Relaxed structures from a DFT study of interstitial B in MgAl2O4 (Fd-3m)

They can include metastable forms and reference structures, such as a clean host or a free molecule. Learned potentials proposed many of the starting structures, and made any amorphous part.

A periodic cell (Al24BMg12O48, charge +2, net moment 1 μB), relaxed in HSE06:
85
Lattice="-8.0847 -4.0424 4.0424 -4.0424 4.0424 8.0847 -4.0424 8.0847 -4.0424" pbc="T T T"
Al -4.046 6.035 -2.007
Al -6.093 8.058 -1.996
O -5.973 6.132 -1.875
O -4.117 6.157 -0.09
O -5.968 7.939 -0.066
Al -2.037 2.03 -0.014
Al -7.941 3.919 0.02
O -9.88 4.264 0.03
Al -5.964 6.052 0.011
O -3.909 1.904 0.12
O -6.131 4.163 0.115
O -8.086 5.908 0.154
B -9.495 5.647 0.416
Mg -7.052 1.003 1.02
Mg -11.476 5.029 1.029
Mg -7.066 9.111 1.041
O -9.884 6.034 1.795
O -3.907 0.12 1.899
O -10.219 1.907 1.888
O -2.089 1.892 1.915
O -7.898 4.137 1.926
O -6.135 5.948 1.9
Al -4.004 2.024 2.031
Al -6.002 4.017 2.048
O -8.197 -0.101 2.111
O -5.921 2.13 2.123
O -4.121 3.925 2.138
Al -7.945 6.043 2.146
O -8.186 7.931 2.143
O -12.286 3.869 2.198
Mg -5.155 -0.876 2.9
Mg -9.098 3.041 3.024
Mg -5.015 7.055 3.044
O -8.247 -1.869 3.89
O -10.009 -0.097 3.913
O -4.13 2.136 3.946
O -5.923 3.942 3.941
O -8.232 6.137 3.949
O -10.024 7.881 3.858
Al -8.096 0.032 4.021
Al -6.057 2.054 4.037
Al -8.106 8.075 4.045
O -6.172 0.191 4.128
Al -12.127 4.027 4.077
Al -4.011 4.034 4.053
O -6.194 8.142 4.141
O -7.98 1.935 4.156
O -10.213 4.172 4.164
O -12.005 5.949 4.15
Al -10.108 6.037 4.18
O -7.965 10.003 4.154
Mg -11.11 9.067 5.033
Mg -11.084 0.999 5.071
Mg -7.06 5.026 5.068
O -7.943 0.08 5.928
O -7.992 8.187 5.931
Al -6.047 0.039 6.001
O -6.16 1.916 5.956
O -12.023 4.167 5.97
O -3.888 4.169 5.991
O -10.228 5.96 6.014
Al -8.071 2.023 6.058
Al -10.092 4.028 6.094
Al -12.142 6.056 6.076
Al -6.066 8.06 6.072
O -9.983 2.134 6.176
O -8.189 3.935 6.18
O -5.965 6.175 6.156
O -12.22 7.96 6.218
O -14.058 6.242 6.267
Mg -9.086 -0.997 7.068
Mg -5.049 3.037 7.057
Mg -9.048 7.062 7.094
O -8.173 2.12 7.962
O -9.98 3.93 7.983
O -12.272 6.158 8.009
Al -10.092 2.019 8.061
Al -8.058 4.034 8.076
Al -14.152 5.932 8.111
O -10.189 0.098 8.197
O -12.007 1.889 8.185
O -6.14 4.145 8.209
O -10.204 1.927 9.924
Al -10.078 0.056 10.07
Al -12.131 2.033 10.081

A periodic cell (Al24BMg12O48, charge +2, net moment 1 μB), relaxed in DD-RSH-CAM:
85
Lattice="-8.0847 -4.0424 4.0424 -4.0424 4.0424 8.0847 -4.0424 8.0847 -4.0424" pbc="T T T"
Al -4.064 6.051 -2.022
O -5.972 6.15 -1.875
O -9.999 3.915 -0.201
O -4.141 6.191 -0.111
O -5.961 7.965 -0.08
Al -2.031 2.037 0.007
Al -8.131 4.062 -0.046
Al -6.067 6.066 -0.002
O -3.933 1.921 0.139
O -6.247 4.137 0.219
O -7.967 5.955 0.158
Mg -11.262 4.912 0.865
Mg -7.062 1.022 1.035
Mg -7.078 9.126 0.998
O -3.932 0.121 1.925
O -10.25 1.843 1.879
O -2.133 1.908 1.919
O -6.162 5.931 1.937
Al -2.053 -0.004 2.031
Al -4.018 2.021 2.038
O -8.337 4.279 2.041
Al -7.969 6.205 2.035
O -8.194 -0.093 2.15
O -12.328 3.915 2.128
O -4.106 3.941 2.144
Al -5.915 4.058 2.055
O -8.22 8.011 2.129
O -5.965 2.179 2.153
O -9.951 6.065 2.177
B -9.701 4.668 2.426
Mg -5.054 -1.013 3.047
Mg -4.999 7.098 3.022
Mg -9.073 2.695 3.052
O -10.087 4.279 3.792
O -8.21 -1.9 3.917
O -9.978 -0.095 3.933
O -4.156 2.155 3.93
O -5.944 3.958 3.915
O -8.193 6.254 3.934
O -9.998 8.012 3.907
Al -12.173 4.062 3.995
Al -8.059 -0.032 4.066
Al -6.039 2.038 4.051
Al -4.017 4.057 4.062
Al -8.065 8.127 4.062
O -6.173 8.196 4.125
O -7.977 10.007 4.15
O -6.149 0.109 4.194
O -7.917 1.864 4.209
O -11.97 5.956 4.16
Al -10.093 6.206 4.157
Mg -7.081 5.079 5.044
Mg -11.129 9.126 5.048
Mg -11.09 1.025 5.064
O -11.908 4.14 5.88
O -3.92 4.166 5.946
O -7.934 0.109 5.976
O -6.169 1.954 5.957
O -10.189 5.933 5.964
O -8.002 8.194 5.953
Al -6.059 0.117 6.069
Al -8.074 2.04 6.087
Al -12.127 6.066 6.06
Al -6.075 8.054 6.051
O -9.972 2.182 6.159
O -8.209 3.958 6.181
Al -10.069 4.059 6.208
O -14 6.151 6.155
O -5.949 6.186 6.178
O -12.209 7.965 6.166
Mg -9.08 -1.013 7.073
Mg -5.056 3.062 7.072
Mg -9.104 7.098 7.126
O -8.195 2.157 7.969
O -9.982 3.94 8.019
O -12.239 6.191 7.989
Al -10.087 2.019 8.111
Al -8.065 4.058 8.107
Al -14.149 6.052 8.064
O -10.2 0.12 8.194
O -11.987 1.92 8.194
O -6.182 4.167 8.208
O -10.208 1.909 9.995
Al -10.097 -0.004 10.073
Al -12.123 2.036 10.097

A periodic cell (Al24BMg12O48, charge +2, atomic moments summing to 0.6 μB), relaxed in r2SCAN:
85
Lattice="-8.0847 -4.0424 4.0424 -4.0424 4.0424 8.0847 -4.0424 8.0847 -4.0424" pbc="T T T"
Al -4.066 6.061 -2.006
Al -6.034 8.071 -2.007
O -5.952 6.175 -1.899
O -10.017 3.942 -0.111
O -4.164 6.162 -0.087
O -5.948 7.978 -0.103
Al -2.01 2.012 -0.014
Al -8.106 4.074 -0.011
Al -6.07 6.065 0.014
O -3.937 1.906 0.12
O -6.198 4.123 0.142
O -7.972 5.977 0.107
Mg -11.108 5.045 1.033
Mg -7.059 9.07 1.026
O -3.922 0.127 1.914
O -10.284 1.926 1.925
O -2.071 1.917 1.899
O -8 4.229 1.915
O -6.172 5.959 1.925
Al -10.141 0.053 2.049
Al -3.909 1.995 2.019
Al -6.123 4.081 2.038
Al -8.09 6.095 2.029
O -4.225 3.841 2.103
O -12.228 3.93 2.148
Al -10.079 8.059 2.084
O -8.057 0.211 2.243
O -6.279 1.994 2.239
O -10.006 6.171 2.164
O -8.186 7.986 2.161
B -7.673 1.61 2.625
Mg -9.228 3.167 2.936
Mg -5.059 -1.003 3.03
Mg -5.071 7.079 3.036
O -8.161 -1.929 3.898
O -4.133 2.096 3.896
O -5.942 3.889 3.943
O -9.952 -0.124 3.951
O -7.934 1.869 4.044
Al -4.038 4.034 4.022
O -8.181 6.177 3.956
O -9.989 7.968 3.966
Al -12.137 4.034 4.07
Al -10.096 6.067 4.082
Al -8.074 8.076 4.074
Al -8.065 -0.126 4.187
O -6.159 0.096 4.227
Al -5.936 2.001 4.183
O -10.23 4.163 4.178
O -12.008 5.947 4.176
O -6.136 8.211 4.196
O -7.984 9.974 4.164
Mg -11.137 0.981 5.059
Mg -7.042 5.068 5.06
Mg -11.099 9.085 5.085
O -3.944 4.1 5.933
O -7.969 0.119 5.997
O -6.183 1.906 5.993
Al -10.08 4.015 6.034
O -12.004 4.146 5.989
O -10.213 5.935 5.997
Al -12.141 6.073 6.049
O -7.973 8.183 5.981
Al -14.141 8.062 6.061
Al -8.073 2.01 6.156
O -9.961 2.09 6.151
O -8.15 3.897 6.157
O -14.056 6.175 6.163
O -5.863 6.241 6.154
O -12.255 7.988 6.16
Mg -9.075 -1.025 7.12
Mg -5.039 3.013 7.112
Mg -9.102 7.088 7.084
O -9.928 3.867 7.924
O -12.28 6.216 7.926
O -8.173 2.113 8.007
Al -10.088 1.991 8.079
Al -8.05 4.025 8.084
Al -14.173 6.076 8.082
O -10.235 0.101 8.177
O -12.014 1.921 8.202
O -6.156 4.165 8.188
Mg -11.097 5.026 8.735
O -10.236 1.909 9.992
Al -12.101 1.894 10.102

A periodic cell (Al24BMg12O48, atomic moments summing to 0.6 μB), relaxed in r2SCAN:
85
Lattice="-8.0847 -4.0424 4.0424 -4.0424 4.0424 8.0847 -4.0424 8.0847 -4.0424" pbc="T T T"
Al -4.049 6.039 -2.006
Al -6.07 8.05 -1.989
O -5.953 6.137 -1.903
O -9.988 3.894 -0.175
O -4.125 6.162 -0.092
O -5.952 7.941 -0.074
Al -2.026 2.027 -0.023
Al -8.04 4.019 0.015
Al -6.022 6.03 -0.001
O -3.898 1.879 0.129
O -6.089 4.14 0.098
O -7.91 5.915 0.116
Mg -11.461 4.763 0.721
Mg -7.052 1.03 1.031
Mg -7.087 9.043 1.038
O -3.903 0.072 1.932
O -10.232 1.903 1.889
O -2.09 1.884 1.912
O -7.763 4.019 1.894
O -6.085 5.933 1.933
Al -5.952 3.99 2.003
B -9.88 5.492 2.007
O -10.882 6.346 2.015
O -8.211 -0.095 2.091
Al -3.982 1.985 2.051
O -5.863 2.088 2.127
O -4.081 3.899 2.14
Al -7.915 5.986 2.078
O -8.274 7.912 2.126
O -12.291 3.876 2.173
Mg -9.142 3.149 2.934
Mg -5.044 -1.041 3.077
Mg -5.015 7.063 3.076
O -8.244 -1.879 3.853
O -10.029 -0.104 3.895
O -5.895 3.918 3.934
O -10.034 7.928 3.91
Al -8.128 0.052 4.004
Al -6.067 2.024 4.01
O -4.126 2.103 3.959
O -8.178 6.185 4.016
Al -8.101 8.081 4.028
O -6.211 0.117 4.139
O -7.992 1.981 4.081
Al -12.128 4.035 4.082
Al -3.995 4.009 4.053
O -6.196 8.19 4.123
O -7.999 10.005 4.136
O -10.211 4.174 4.226
Al -10.093 6.074 4.242
O -12.016 5.939 4.257
Mg -7.045 5.009 5.049
Mg -11.078 1.015 5.07
Mg -11.125 9.082 5.062
O -8.101 0.259 5.901
O -6.205 1.922 5.921
O -7.989 8.196 5.931
Al -6.168 0.054 6.041
Al -8.126 2.077 6.019
O -12.008 4.138 6.004
O -3.914 4.145 5.975
Al -14.115 8.06 6.039
Al -6.075 8.082 6.037
Al -10.115 4.04 6.131
Al -12.15 6.039 6.111
O -10.21 5.951 6.062
O -5.969 6.175 6.135
O -10.015 2.169 6.197
O -8.19 3.95 6.194
O -14.047 6.136 6.175
O -12.212 7.949 6.187
Mg -8.986 -1.051 7.038
Mg -5.083 2.997 7.02
Mg -9.025 7.062 7.101
O -8.171 2.134 7.974
O -9.977 3.926 8.016
O -12.24 6.152 7.987
Al -10.073 2.005 8.102
Al -8.064 4.022 8.106
Al -14.152 6.048 8.073
O -10.17 0.082 8.19
O -11.983 1.883 8.201
O -6.123 4.14 8.198
O -10.197 1.898 10.004
Al -12.127 2.034 10.077
